Cu9ZnGa2 (P4/mmm)

The starting structure is a calculated one from the Alexandria database (agm005860224).

How was it computed?
GPAW relaxed the cell in PBEsol, with GPAW's PBE PAW data sets, plane waves to 650 eV, Gaussian smearing of 0.1 eV. That geometry also served for mTASK (VASP). A copy was also relaxed with the machine-learned potential PET-OMat-S.

Computing times, on virtual CPUs of a shared Intel Xeon server
Method | k-points | One run
PBEsol (GPAW) | 9×9×3 | 97 s on 6 CPUs
r2SCAN (VASP) | 9×9×3 | not given
mTASK (VASP) | 9×9×3 | not given
PET-OMat-S | n/a | under 1 s on 1 CPU
One run is the wall time to compute the 12-atom cell from scratch, at fixed geometry with those k-points, plus any analysis of its bands, orbitals and charges, which differs between methods.

Optical values are for the mean permittivity over polarisations, from direct transitions, broadened by 0.1 eV or more, and lack excitons, local fields and phonons. They have a k-mesh of their own (14×14×4), which can leave them a few per cent off. Free electrons have Gaussian fillings of 0.2 eV here, and an assumed damping of 0.1 eV. In tests on known metals, the reflectance of orange or red light was typically 5 points off, but up to 30 in coloured ones such as copper and gold. In tests on known crystals, the index and extinction at 193 nm were typically 0.1 off, and at times 0.6. mTASK is a more strongly nonlocal form of the meta-GGA TASK, made for the gaps of low-dimensional materials.

Where are the atoms?
data_Cu9ZnGa2
_symmetry_space_group_name_H-M 'P4/mmm'
_symmetry_Int_Tables_number 123
_cell_length_a 3.638
_cell_length_b 3.638
_cell_length_c 10.915
_cell_angle_alpha 90
_cell_angle_beta 90
_cell_angle_gamma 90
loop_
_atom_site_label
_atom_site_fract_x
_atom_site_fract_y
_atom_site_fract_z
Cu1 0 0 0
Cu2 0 0.5 0.5
Cu3 0 0 0.3326
Cu4 0 0.5 0.1652
Zn1 0.5 0.5 0
Ga1 0.5 0.5 0.3321

What does the calculation predict?
Property | Method and value
Formation energy (eV/atom) | PBEsol gives −0.106, PET-OMat-S gives −0.087
Volume per atom (Å³) | PBEsol gives 12.04, PET-OMat-S gives 12.51
Reflectance at 589 nm (%) | PBEsol gives 67.9, mTASK gives 71.4
Refractive index at 589 nm | PBEsol gives 1.31, mTASK gives 1.15
Extinction coefficient at 193 nm | PBEsol gives 1.85, mTASK gives 1.87
Bulk modulus (GPa) | PET-OMat-S gives 119

It has no band gap in PBEsol, and the states at the Fermi level are mainly Cu d and Cu p.

What is known of its stability?
At 0 K, PET-OMat-S finds no imaginary vibration in a supercell of 48 atoms.